Relaxed structures: YSc4N5

In YSc4N5, every Y atom was replaced by Al or Ga. Each began in the structure of YSc4N5, and the atoms and the lattice relaxed within its symmetry.

YSc4N5 (I4/m), relaxed in optB88-vdW (SIESTA):
{"group": "I4/m", "cell": {"a": 7.263, "c": 4.612}, "sites": [["N", "2b", 0, 0, 0.5], ["N", "8h", 0.1036, 0.3091, 0], ["Sc", "8h", 0.0987, 0.3025, 0.5], ["Y", "2a", 0, 0, 0]]}

AlSc4N5 (I4/m), relaxed in optB88-vdW (SIESTA):
{"group": "I4/m", "cell": {"a": 7.009, "c": 4.468}, "sites": [["Al", "2a", 0, 0, 0], ["N", "2b", 0, 0, 0.5], ["N", "8h", 0.0968, 0.2914, 0], ["Sc", "8h", 0.0992, 0.2982, 0.5]]}

GaSc4N5 (I4/m), relaxed in optB88-vdW (SIESTA):
{"group": "I4/m", "cell": {"a": 7.078, "c": 4.49}, "sites": [["Ga", "2a", 0, 0, 0], ["N", "2b", 0, 0, 0.5], ["N", "8h", 0.1014, 0.3002, 0], ["Sc", "8h", 0.0999, 0.2983, 0.5]]}
